Relaxed structures: PtTe

Films of PtTe with (11-20) faces were cut to different thicknesses. Each has the bulk's composition, and bare surfaces. The in-plane lattice was held at the bulk's, and all atoms relaxed.

PtTe (R-3m), relaxed in PBE (GPAW):
{"group": "R-3m", "cell": {"a": 4.004, "c": 20.512}, "sites": [["Pt", "6c", 0, 0, 0.3696], ["Te", "6c", 0, 0, 0.0964]]}

The (11-20) surface of PtTe (R-3m), 4.0 Å film, relaxed in PBE (GPAW):
8
Lattice="7.2149 0.0702 0 -2.2858 6.5477 0 0 0 14.9823" pbc="T T F"
Te 3.979 1.927 6.463
Te 0.951 4.691 6.463
Pt 6.041 0.591 7.245
Pt -1.112 6.026 7.245
Pt 0.031 2.753 7.737
Pt 4.898 3.865 7.737
Te 2.093 1.417 8.52
Te 2.836 5.201 8.52

The (11-20) surface of PtTe (R-3m), 5.9 Å film, relaxed in PBE (GPAW):
12
Lattice="7.2149 0.0702 0 -2.2858 6.5477 0 0 0 16.9646" pbc="T T F"
Te 4.582 3.04 6.048
Te 0.347 3.578 6.048
Pt 6.352 1.144 6.643
Pt -1.423 5.474 6.643
Te 1.839 0.559 8.482
Pt 0.138 2.687 8.482
Pt 4.791 3.931 8.482
Te 3.09 6.059 8.482
Pt 6.352 1.144 10.322
Pt -1.423 5.474 10.322
Te 4.582 3.04 10.917
Te 0.347 3.578 10.917

The (11-20) surface of PtTe (R-3m), 7.9 Å film, relaxed in PBE (GPAW):
16
Lattice="7.2149 0.0702 0 -2.2858 6.5477 0 0 0 18.9469" pbc="T T F"
Te 4.477 2.886 6.347
Te 0.452 3.732 6.347
Pt 6.574 1.33 6.562
Pt -1.644 5.288 6.562
Te 1.787 0.664 8.067
Te 3.142 5.954 8.067
Pt 0.024 2.587 8.756
Pt 4.905 4.031 8.756
Pt 6.048 0.757 10.191
Pt -1.119 5.861 10.191
Te 4.285 2.68 10.88
Te 0.644 3.938 10.88
Pt -0.502 2.014 12.385
Pt 5.431 4.604 12.385
Te 1.595 0.458 12.6
Te 3.334 6.16 12.6
